Relaxed structures: Hf3TiN4

A uniaxial stress strained Hf3TiN4 along [111]. Positive strain is tensile. The atoms and the rest of the lattice relaxed, so that the only stress is the imposed one.

Hf3TiN4 (Pm-3m), -1.2% uniaxial strain along [111], relaxed in PBEsol (VASP):
{"group": "R-3m", "cell": {"a": 6.297, "c": 7.591}, "sites": [["Hf", "9d", 0, 0.5, 0.5], ["N", "3a", 0, 0, 0], ["N", "9e", 0, 0.5, 0], ["Ti", "3b", 0, 0, 0.5]]}

Hf3TiN4 (Pm-3m), +1.2% uniaxial strain along [111], relaxed in PBEsol (VASP):
{"group": "R-3m", "cell": {"a": 6.25, "c": 7.775}, "sites": [["Hf", "9e", 0, 0.5, 0], ["N", "3b", 0, 0, 0.5], ["N", "9d", 0, 0.5, 0.5], ["Ti", "3a", 0, 0, 0]]}

Hf3TiN4 (Pm-3m), +2.4% uniaxial strain along [111], relaxed in PBEsol (VASP):
{"group": "R-3m", "cell": {"a": 6.229, "c": 7.867}, "sites": [["Hf", "9e", 0, 0.5, 0], ["N", "3b", 0, 0, 0.5], ["N", "9d", 0, 0.5, 0.5], ["Ti", "3a", 0, 0, 0]]}

Hf3TiN4 (Pm-3m), +2.4% uniaxial strain along [111], other dimensions held, relaxed in PBEsol (VASP):
{"group": "R-3m", "cell": {"a": 6.273, "c": 7.867}, "sites": [["Hf", "9e", 0, 0.5, 0], ["N", "3b", 0, 0, 0.5], ["N", "9d", 0, 0.5, 0.5], ["Ti", "3a", 0, 0, 0]]}
